Relaxed structures: HfTiO4

Films of HfTiO4 with (100) faces were cut to different thicknesses. Each has the bulk's composition, and bare surfaces. Indices refer to the conventional cell of the ordered crystal (C2/m). The in-plane lattice was held at the bulk's, and all atoms relaxed.

The (100) surface of HfTiO4 (C2/m), 10.0 Å film, relaxed in PBEsol (VASP):
24
Lattice="3.8779 0 0 0 7.7397 0 0 0 21.7492" pbc="T T F"
O 0 4.84 6.459
O 0 0.954 6.853
Hf 1.939 4.84 7.061
Ti 1.939 0.95 7.276
O 1.939 2.861 7.572
O 1.939 6.801 7.601
O 1.939 4.798 9.119
O 1.939 0.996 9.189
Ti 1.939 2.915 9.517
Hf 1.939 6.756 9.705
O 0 2.913 9.922
O 0 6.734 10.242
O 1.939 2.925 11.507
O 1.939 6.747 11.827
Hf 0 2.904 12.044
Ti 0 6.744 12.232
O 0 0.923 12.561
O 0 4.861 12.63
O 0 2.858 14.148
O 0 6.798 14.177
Ti 0 0.97 14.474
Hf 0 4.819 14.689
O 1.939 0.965 14.896
O 1.939 4.819 15.29
